Computed properties of Sr2HfSnN4 (C2/m)

This crystal was derived from Sr2HfZrN4 (C2/m; itself made from SrHfN2 by substitution) by replacing Zr by Sn.

Structure relaxed by PBEsol in the program VASP. Also run on that structure: r2SCAN (VASP). Relaxed separately: the machine-learned potential SevenNet-l3i5.

Computing times, on virtual CPUs of a shared server
Method | k-points | One run
PBEsol (VASP) | 12×12×7 | 4.3 min on 8 CPUs
r2SCAN (VASP) | 12×12×7 | 4.2 min on 16 CPUs
SevenNet-l3i5 | n/a | under 1 s on 1 CPU
One run is the wall time to compute the 8-atom cell from scratch, at fixed geometry with those k-points, plus any analysis of its bands, orbitals and charges, which differs between methods.

The crystal is monoclinic (C2/m). Its primitive cell in extended XYZ format, in Å:
8
Lattice="5.8921 -1.6648 0.0199 5.8921 1.6648 0.0199 -0.9062 0 5.8045" pbc="T T T"
N 0.416 0 5.129
N 10.462 0 0.715
N 6.742 0 2.133
N 4.136 0 3.712
Sr 8.133 0 4.372
Sr 2.745 0 1.472
Sn -0.453 0 2.902
Hf 5.892 0 0.02

Sr has 6 N at 2.58 to 2.64 Å; Hf has 6 N at 2.23 to 2.28 Å; Sn has 6 N at 2.26 to 2.39 Å.

At 0 K, SevenNet-l3i5 finds it unstable, with imaginary vibration at the zone centre (down to 38i cm⁻¹).

Property | PBEsol | SevenNet-l3i5 | r2SCAN
Band gap (eV) | 1.05 | n/a | 1.52
Formation energy (eV/atom) | −0.942 | −0.853 | n/a
Volume per atom (Å³) | 14.24 | 14.58 | n/a
Bulk modulus (GPa) | n/a | 137 | n/a

In PBEsol the gap is indirect; the valence edge is mainly N p; the conduction edge is mainly Sr d and Hf d.